Trigonal ScNbTe2 from first principles

The starting structure is that of ZrTe (P6_3/mmc), with Zr replaced by equal parts of Sc and Nb in one ordered arrangement.

How was it computed?
GPAW relaxed the cell in PBE, with GPAW's PBE PAW data sets, plane waves to 500 eV, Gaussian smearing of 0.1 eV. A copy was also relaxed with the machine-learned potential PET-OMAD-S.

Computing times, on virtual CPUs of a shared server
Method | k-points | One run
PBE (GPAW) | 12×12×5 | 1.7 min on 2 CPUs
r2SCAN (VASP) | 12×12×5 | not given
PET-OMAD-S | n/a | under 1 s on 1 CPU
One run is the wall time to compute the 4-atom cell from scratch, at fixed geometry with those k-points, plus any analysis of its bands, orbitals and charges, which differs between methods.

A machine-learned potential finds that this structure, once disturbed, distorts and gains at least 98 meV per atom. The density of states is a broadened average over interpolated bands, and can be 20% or more from the value at the Fermi level itself. The Fermi velocity is from interpolated bands, which at times puts it 10 to 20% too low.

Where are the atoms?
{"space_group": "P-3m1 (No. 164)", "abc_angstrom": [3.714, 3.714, 7.659], "angles": [90, 90, 120], "sites": [["Sc", "1b", 0, 0, 0.5], ["Nb", "1a", 0, 0, 0], ["Te", "2d", 0.3333, 0.6667, 0.2432]]}

What does the calculation predict?
Property | PBE | PET-OMAD-S
Formation energy (eV/atom) | −0.623 | −0.669
Volume per atom (Å³) | 22.87 | 22.28
Bulk modulus (GPa) | n/a | 93
Density of states at E_F (states/eV per atom) | 0.49 | n/a
Mean Fermi velocity (10⁵ m/s) | 2.7 | n/a

It has no band gap in PBE, and the states at the Fermi level are mainly Nb d and Sc d.

What is known of its stability?
At 0 K, PET-OMAD-S finds it unstable, with imaginary vibration in a supercell of 16 atoms (down to 132i cm⁻¹).